Relaxed structures: Ga2O3

In Ga2O3, every Ga atom was replaced by Sc or In. Each began in the structure of Ga2O3, and the atoms and the lattice relaxed within its symmetry.

Sc2O3 (C2/m), relaxed in PBE (VASP):
{"group": "C2/m", "cell": {"a": 13.166, "b": 3.289, "c": 6.329, "beta": 104.67}, "sites": [["O", "4i", 0.007, 0.5, 0.7456], ["O", "4i", 0.163, 0, 0.1139], ["O", "4i", 0.1737, 0, 0.5597], ["Sc", "4i", 0.0937, 0, 0.7953], ["Sc", "4i", 0.1582, 0.5, 0.3181]]}

In2O3 (C2/m), relaxed in PBE (VASP):
{"group": "C2/m", "cell": {"a": 12.336, "b": 3.364, "c": 6.916, "beta": 106.24}, "sites": [["In", "4i", 0.1306, 0, 0.8238], ["In", "4i", 0.1493, 0.5, 0.3269], ["O", "4i", 0.0261, 0.5, 0.794], ["O", "4i", 0.161, 0, 0.534], ["O", "4i", 0.2045, 0, 0.143]]}

Sc2O3 (C2/m), held on the lattice of Ga2O3, relaxed in PBE (VASP):
{"group": "C2/m", "cell": {"a": 12.469, "b": 3.088, "c": 5.883, "beta": 103.68}, "sites": [["O", "4i", 0.0648, 0.5, 0.8727], ["O", "4i", 0.1011, 0, 0.4585], ["O", "4i", 0.2218, 0, 0.1761], ["Sc", "4i", 0.103, 0.5, 0.2482], ["Sc", "4i", 0.1563, 0, 0.7987]]}
